Relaxed structures: K2TaSnO6

One point defect at a time was put into K2TaSnO6: O vacancy; Sn interstitial. The perfect cell has 30 atoms. Its lattice was held, and the atoms relaxed.

K2TaSnO6 (Fm-3m), relaxed in PBEsol:
{"group": "Fm-3m", "cell": {"a": 8.076}, "sites": [["K", "8c", 0.25, 0.25, 0.25], ["O", "24e", 0, 0, 0.2551], ["Sn", "4a", 0, 0, 0], ["Ta", "4b", 0, 0, 0.5]]}

A neutral O vacancy in K2TaSnO6 (Fm-3m), 30-atom cell, relaxed in PBEsol:
29
Lattice="0 -4.0382 -4.0382 0 -4.0382 4.0382 -12.1146 0 4.0382" pbc="T T T"
O -4.069 -4.038 -2.055
O -4.069 -6.093 0
Ta -7.824 -4.038 0
O -6.013 -4.038 0
Sn -3.923 -4.038 0
O -1.891 -4.038 0
O -4.069 -1.983 0
O -8.187 -4.038 1.924
K -10.088 -6.057 2.019
K -6.022 -6.057 2.019
K -2.039 -6.057 2.019
O -12.012 -4.038 2.02
K -10.088 -2.019 2.019
K -6.022 -2.019 2.019
K -2.039 -2.019 2.019
O -4.069 -4.038 2.055
O -8.187 -6.152 4.038
O -12.012 -6.057 4.038
Ta -12.048 -4.038 4.038
O -10.125 -4.038 4.038
Sn -8.117 -4.038 4.038
O -6.097 -4.038 4.038
Ta -4.117 -4.038 4.038
O -2.158 -4.038 4.038
Sn -0.214 -4.038 4.038
O -12.012 -2.02 4.038
O -8.187 -1.924 4.038
O -12.012 -4.038 6.057
O -8.187 -4.038 6.152

A neutral Sn interstitial in K2TaSnO6 (Fm-3m), 30-atom cell, relaxed in PBEsol:
31
Lattice="0 -4.0382 -4.0382 0 -4.0382 4.0382 -12.1146 0 4.0382" pbc="T T T"
O -3.998 -4.043 -2.115
O -4.065 -6.097 -0.06
O -1.932 -4.179 -0.093
Ta -7.828 -4.098 -0.085
Sn -3.972 -4.043 -0.059
O -10.052 -3.94 -0.085
O -3.883 -1.987 -0.058
Ta -0.117 -3.994 -0.043
O -6.013 -3.911 -0.034
O -0.073 -2.084 0.218
K -10.045 -6.007 1.824
O -8.127 -3.723 1.879
K -5.855 -2.025 1.943
K -5.831 -6.067 1.976
K -2.084 -6.066 1.959
O -3.948 -4.044 1.994
O -11.964 -3.822 2.04
K -2.112 -2.021 1.983
K -10.05 -2.042 3.167
O -8.149 -6.076 3.702
O -11.894 -6.035 3.75
O -5.935 -4.14 3.937
Sn -7.872 -4.004 3.948
Sn -0.077 -4.067 3.975
Ta -3.973 -4.041 3.977
O -2.014 -3.929 4.004
O -9.998 -4.139 4.066
O -7.891 -1.954 4.256
Sn -10 -6.084 4.678
O -12.031 -4.314 5.942
O -8.011 -4.27 6.06
